Crystal record: Sr2CaAl (P4/mmm)

The starting structure is a calculated one from the Alexandria database (agm003168479).

Structure relaxed by r2SCAN in our DFT code. Relaxed separately: PBEsol (our DFT code).

Computing times, on virtual CPUs of a shared Intel Xeon server
Method | k-points | One run
r2SCAN (our DFT code) | 9×9×4 | 38 s on 1 CPU
PBEsol (our DFT code) | 9×9×4 | 30 s on 1 CPU
r2SCAN+SOC (our DFT code) | 9×9×4 | 92 s on 1 CPU
OFR2 (VASP) | 9×9×4 | not given
HSE06 (our DFT code) | 7×7×3 | 64 s on 2 CPUs
HISS+SOC (our DFT code) | 7×7×3 | 4.3 min on 6 CPUs
One run is the wall time to compute the 4-atom cell from scratch, at fixed geometry with those k-points, plus any analysis of its bands, orbitals and charges, which differs between methods.

The plasma energy is the unscreened one, from the bands' slopes on the Fermi surface, which was sampled on a fine grid of its own, and not on the k-mesh. It is not the plasmon's energy, which is shifted by transitions between bands. Among metals that have been measured, Drude fits to optical data mostly come within 10% of such values for simple and noble metals. They are up to about 40% lower for transition metals and their compounds, and lower still for strongly correlated ones. The mean over directions is a root mean square. The resistivity is only the part that phonons cause in a perfect, ordered crystal, by the Boltzmann equation with harmonic phonons and no thermal expansion. In tests, half of 74 compounds measured 1.1 to 2 times r2SCAN's value, or 1.2 to 2.1 times PBEsol's, in part from their defects. A quarter measured more, carbides often several times as much, and a few about a third less than was computed. The mean over directions is the inverse of the mean conductivity, and is near a polycrystal's value.

The crystal is tetragonal, P4/mmm (No. 123), with a = 3.990 Å, c = 10.036 Å. Its sites are Al 1d (1/2, 1/2, 1/2); Ca 1c (1/2, 1/2, 0); Sr 2g (0, 0, 0.3095).

Property | r2SCAN | PBEsol
Formation energy (eV/atom) | −0.070 | −0.055
Volume per atom (Å³) | 39.94 | 37.54
Resistivity from phonons at 300 K (mean over directions), in μΩ cm | 34.1 | 32.5
Drude plasma energy (mean over directions), in eV | 3.45 | 3.13

It has no band gap in r2SCAN. It has none in HSE06 or HISS+SOC either.

At 0 K, r2SCAN finds no imaginary vibration in a supercell of 72 atoms.